Crystal record: LaPt5Al2 (I4/mmm)

This crystal was derived from YPt5Al2 (I4/mmm) by replacing Y by La.

How was it computed?
The DFT code relaxed the cell in PBEsol, with the DFT code's soft PAW datasets, plane waves to 420 eV, Gaussian smearing of 0.1 eV. A copy was also relaxed with the hybrid HSE06, the machine-learned potential PET-OMat-S and r2SCAN.

Computing times, on virtual CPUs of a shared AMD EPYC server
Method | k-points | One run
PBEsol | 9×9×9 | 33 s on 1 CPU
r2SCAN | 9×9×9 | 39 s on 1 CPU
HSE06 | 7×7×7 | 34 s on 8 CPUs
PET-OMat-S | n/a | under 1 s on 1 CPU
One run is the wall time to compute the 8-atom cell from scratch, at fixed geometry with those k-points, plus any analysis of its bands, orbitals and charges, which differs between methods.

HSE06 tends to make a metal's bands too wide and its moments too large, so a GGA is often nearer to measurement. The density of states is a broadened average over interpolated bands, and can be 20% or more from the value at the Fermi level itself.

Where are the atoms?
The crystal is tetragonal (I4/mmm). Its primitive cell in POSCAR format:
LaPt5Al2
1.0
0 -4.1371 0
-4.1371 0 0
2.0686 -2.0686 -7.6064
Al La Pt
2 1 5
Direct
0.252 0.748 0.4961
0.748 0.252 0.5039
0 0 0
0.5 0.5 0
0.6474 0.8526 0.7052
0.3526 0.1474 0.2948
0.1474 0.3526 0.7052
0.8526 0.6474 0.2948

What is known of its stability?
At 0 K, PBEsol finds no imaginary vibration at the zone centre.

What does the calculation predict?
Property | PBEsol | HSE06 | PET-OMat-S | r2SCAN
Formation energy (eV/atom) | −0.974 | −1.165 | −0.995 | −1.051
Volume per atom (Å³) | 16.27 | 16.51 | 16.91 | 16.63
Bulk modulus (GPa) | 176 | 168 | 150 | 166
Density of states at E_F (states/eV per atom) | 0.28 | 0.23 | n/a | 0.27
Shear modulus (GPa) | 51 | 50 | 49 | 45
Debye temperature from elasticity (K) | 246 | 242 | 240 | 231
Highest phonon at Γ (cm⁻¹) | 345 | 342 | 331 | 341

It has no band gap in PBEsol. It has none in HSE06 either.